Crystal record: K2MnFeF7 (Imma)

The starting structure is that of Na2NiAlF7 (Imma), with Al replaced by Fe, Na replaced by K, and Ni replaced by Mn.

Method
VASP relaxed the atoms and the lattice in PBE+U, with PBE PAW potentials (F, K_sv, Mn_pv, Fe_pv), a 520 eV cutoff, Gaussian smearing of 0.05 eV, U = 3.9 eV on Mn d, U = 5.3 eV on Fe d and 4×4×4 k-points along the computed cell's own vectors. r2SCAN was run once at that geometry, with no U, from the same starting spins. The spins are collinear and spin–orbit coupling is left out, so no moment has an orbital part. An atom's moment is the part within a sphere round it, so the atoms' moments needn't add up to the cell's. In a test, such moments on V to Ni lay typically 0.2 to 0.4 μB from measured ordered moments. In a test, a search of spin orders like the one below ended with antiparallel spins for three in four known antiferromagnets, and with parallel ones for seven in eight ferromagnets.

Computing times, on virtual CPUs of a shared Intel Xeon server
Method | k-points | Work | Runs | Total CPU time
PBE+U (VASP) | 4×4×4 | 1 cell of 22 atoms, relaxed | 6 | 6.9 h
r2SCAN (VASP) | 4×4×4 | 1 cell of 22 atoms, fixed geometry | 1 | 7 h
A total includes any relaxation, mostly from another method's geometry, and further runs for band edges, spin states, other properties or references, whose cells and meshes can differ.

The PBE+U formation energy is against the pure elements, each relaxed by the same method but with no U on Mn or Fe. It includes the fitted corrections of Wang et al. (2021) that the Materials Project uses: −0.462 eV for each F, −1.668 eV for each Mn and −2.256 eV for each Fe. In a test on known compounds, such values lay typically 0.05 eV per atom from measured enthalpies, and over 0.18 in one case of ten. It doesn't show whether the crystal is stable against other compounds.

Results
Property | Method and value
Net spin moment of the 22-atom cell | PBE+U gives 0.00 μB, r2SCAN gives 0.00 μB
Formation energy | PBE+U gives −2.964 eV/atom
Volume | PBE+U gives 15.77 Å³ per atom

In PBE+U the state given has antiparallel spins that cancel, and a gap at the computed k-points. Its spins started with sizes of 5 μB on Mn and 5 μB on Fe. The crystal was first relaxed from a start with parallel spins, and two other patterns of signs were then tried at that geometry. The lower lay 50 meV per atom of Fe or Mn below the first state, so it was relaxed in its turn and is the one given. The first had parallel spins, with a net moment of 20.00 μB for this cell. An order that wasn't tried may lie lower. The relaxation kept the symmetry of the atoms and their starting spins. Any distortions of under 0.02 Å were then averaged out.

Structure
The crystal is orthorhombic (Imma). Its 22-atom cell in JSON:
{"lattice_angstrom": [[-3.885, 5.4657, 4.084], [3.885, -5.4657, 4.084], [3.885, 5.4657, -4.084]], "species": ["F", "F", "F", "F", "F", "F", "F", "F", "F", "F", "F", "F", "F", "F", "K", "K", "K", "K", "Mn", "Mn", "Fe", "Fe"], "fractional": [[0.5397, 0.2433, 0.9289], [0.1856, 0.3891, 0.4289], [0.6088, 0.8588, 0.75], [0.1222, 0.7088, 0.4134], [0.5397, 0.6109, 0.2964], [0.2047, 0.2912, 0.9134], [0.3912, 0.1412, 0.25], [0.8778, 0.2912, 0.5866], [0.7953, 0.7088, 0.0866], [0.4603, 0.3891, 0.7036], [0.1856, 0.7567, 0.7964], [0.4603, 0.7567, 0.0711], [0.8144, 0.6109, 0.5711], [0.8144, 0.2433, 0.2036], [0.0, 0.0, 0.5], [0.0, 0.5, 0.0], [0.0, 0.0, 0.0], [0.5, 0.0, 0.5], [0.5, 0.0, 0.0], [0.5, 0.5, 0.5], [0.5, 0.5, 0.0], [0.0, 0.5, 0.5]]}

Spin moments in μB, in the same order of atoms:
PBE+U: −0.06 −0.06 0.04 −0.08 −0.06 −0.08 0.04 −0.08 −0.08 −0.06 −0.06 −0.06 −0.06 −0.06 0.00 0.00 0.00 0.00 4.66 4.66 −4.41 −4.41
r2SCAN: −0.06 −0.06 0.05 −0.10 −0.06 −0.10 0.05 −0.10 −0.10 −0.06 −0.06 −0.06 −0.06 −0.06 0.00 0.00 0.00 0.00 4.57 4.57 −4.25 −4.25